Relaxed structures: Y8PtSe3S4

One point defect at a time was put into Y8PtSe3S4: Se vacancy; S-on-Se antisite. The perfect cell has 32 atoms. Its lattice was held, and the atoms relaxed.

Y8PtSe3S4 (R-3m), relaxed in r2SCAN:
{"group": "R-3m", "cell": {"a": 8.021, "c": 19.608}, "sites": [["Pt", "3a", 0, 0, 0], ["S", "3b", 0, 0, 0.5], ["S", "9d", 0, 0.5, 0.5], ["Se", "9e", 0, 0.5, 0], ["Y", "6c", 0, 0, 0.2437], ["Y", "18h", 0.0121, 0.5061, 0.7517]]}

Y8PtSe3S4 (R-3m), relaxed in PBEsol:
{"group": "R-3m", "cell": {"a": 7.892, "c": 19.406}, "sites": [["Pt", "3a", 0, 0, 0], ["S", "3b", 0, 0, 0.5], ["S", "9d", 0, 0.5, 0.5], ["Se", "9e", 0, 0.5, 0], ["Y", "6c", 0, 0, 0.2432], ["Y", "18h", 0.0071, 0.5036, 0.7535]]}

A neutral Se vacancy in Y8PtSe3S4 (R-3m), 32-atom cell, relaxed in r2SCAN:
{"group": "C2/m", "cell": {"a": 13.893, "b": 8.021, "c": 13.868, "beta": 109.51}, "sites": [["Pt", "2a", 0, 0, 0], ["Pt", "2d", 0, 0.5, 0.5], ["S", "4i", 0.2485, 0.5, 0.2493], ["S", "4i", 0.2488, 0.5, 0.7462], ["S", "8j", 0.0001, 0.2504, 0.2503], ["Se", "2b", 0, 0.5, 0], ["Se", "4e", 0.25, 0.25, 0], ["Se", "4f", 0.25, 0.25, 0.5], ["Y", "4i", 0.1183, 0, 0.8705], ["Y", "4i", 0.1187, 0.5, 0.3727], ["Y", "4i", 0.1218, 0, 0.3682], ["Y", "4i", 0.1221, 0.5, 0.8642], ["Y", "8j", 0.1204, 0.2529, 0.6243], ["Y", "8j", 0.1231, 0.2405, 0.1287]]}

A neutral Se vacancy in Y8PtSe3S4 (R-3m), 32-atom cell, relaxed in PBEsol:
{"group": "C2/m", "cell": {"a": 13.67, "b": 7.892, "c": 13.716, "beta": 109.4}, "sites": [["Pt", "2a", 0, 0, 0], ["Pt", "2d", 0, 0.5, 0.5], ["S", "4i", 0.2486, 0.5, 0.746], ["S", "4i", 0.2492, 0.5, 0.2497], ["S", "8j", 0.0002, 0.2498, 0.251], ["Se", "2b", 0, 0.5, 0], ["Se", "4e", 0.25, 0.25, 0], ["Se", "4f", 0.25, 0.25, 0.5], ["Y", "4i", 0.1197, 0, 0.8681], ["Y", "4i", 0.1205, 0.5, 0.3702], ["Y", "4i", 0.1219, 0.5, 0.8637], ["Y", "4i", 0.1226, 0, 0.3676], ["Y", "8j", 0.1229, 0.2515, 0.6268], ["Y", "8j", 0.1252, 0.2442, 0.1314]]}

A neutral S-on-Se antisite in Y8PtSe3S4 (R-3m), 32-atom cell, relaxed in r2SCAN:
{"group": "C2/m", "cell": {"a": 13.893, "b": 8.021, "c": 13.868, "beta": 109.51}, "sites": [["Pt", "2a", 0, 0, 0], ["Pt", "2d", 0, 0.5, 0.5], ["S", "2c", 0, 0, 0.5], ["S", "4i", 0.2494, 0.5, 0.7465], ["S", "4i", 0.2497, 0, 0.7493], ["S", "8j", 0.0002, 0.2497, 0.7497], ["Se", "2b", 0, 0.5, 0], ["Se", "4e", 0.25, 0.25, 0], ["Se", "4f", 0.25, 0.25, 0.5], ["Y", "4i", 0.1176, 0.5, 0.3723], ["Y", "4i", 0.1183, 0, 0.8723], ["Y", "4i", 0.1183, 0, 0.3693], ["Y", "4i", 0.1217, 0.5, 0.8648], ["Y", "8j", 0.1199, 0.2537, 0.6244], ["Y", "8j", 0.1228, 0.24, 0.128]]}

A neutral S-on-Se antisite in Y8PtSe3S4 (R-3m), 32-atom cell, relaxed in PBEsol:
{"group": "C2/m", "cell": {"a": 13.67, "b": 7.892, "c": 13.716, "beta": 109.4}, "sites": [["Pt", "2a", 0, 0, 0], ["Pt", "2d", 0, 0.5, 0.5], ["S", "2c", 0, 0, 0.5], ["S", "4i", 0.2491, 0.5, 0.7458], ["S", "4i", 0.2499, 0, 0.7493], ["S", "8j", 0, 0.2498, 0.7496], ["Se", "2b", 0, 0.5, 0], ["Se", "4e", 0.25, 0.25, 0], ["Se", "4f", 0.25, 0.25, 0.5], ["Y", "4i", 0.1181, 0, 0.3689], ["Y", "4i", 0.1193, 0.5, 0.3698], ["Y", "4i", 0.1199, 0, 0.8694], ["Y", "4i", 0.1217, 0.5, 0.8641], ["Y", "8j", 0.1218, 0.2496, 0.6268], ["Y", "8j", 0.1251, 0.2436, 0.1309]]}
